Crystal record: Pb2AsI (Pmc21)

This crystal was modelled from Sn2AsI (Pmc21; itself made from GeS by substitution) by replacing Sn by Pb.

Structure relaxed by PBEsol in the program VASP. Also run on that structure: the hybrid HSE06 (VASP). Relaxed separately: the machine-learned potential MACE-MPA-0.

Computing times, on virtual CPUs of a shared server
Method | k-points | One run
PBEsol (VASP) | 9×8×3 | 4.4 min on 2 CPUs
revTPSS (VASP) | 9×8×3 | 4.5 min on 6 CPUs
HSE06 (VASP) | 5×4×2 | 4.8 min on 6 CPUs
MACE-MPA-0 | n/a | under 1 s on 1 CPU
One run is the wall time to compute the 8-atom cell from scratch, at fixed geometry with those k-points, plus any analysis of its bands, orbitals and charges, which differs between methods.

An atom moved by 1.1 Å as the cell relaxed, so its bonds may not be those that it was built with. The HSE06 k-mesh misses a band edge, which was reached by a step of 0.21 eV along the PBEsol bands. Spin-orbit coupling is left out of the properties listed below, though the crystal holds I and Pb. The formation energy's elemental references include the I2 molecule.

The crystal is orthorhombic (Pmc21). Its primitive cell in extended XYZ format, in Å:
8
Lattice="0 4.4315 0 0 0 4.5649 13.2122 0 0" pbc="T T T"
As 4.786 2.216 2.236
As 11.392 2.216 2.329
Pb 11.448 0 4.289
Pb 2.094 2.216 2.122
Pb 8.701 2.216 2.443
Pb 4.842 0 0.276
I 8.096 0 0.179
I 1.49 0 4.386

Property | PBEsol | HSE06 | MACE-MPA-0
Band gap (eV) | 0.18 | 0.50 | n/a
Formation energy (eV/atom) | −0.165 | n/a | −0.198
Volume per atom (Å³) | 33.41 | n/a | 38.16
Bulk modulus (GPa) | n/a | n/a | 20

At 0 K, MACE-MPA-0 finds a vibration that is very soft or unstable.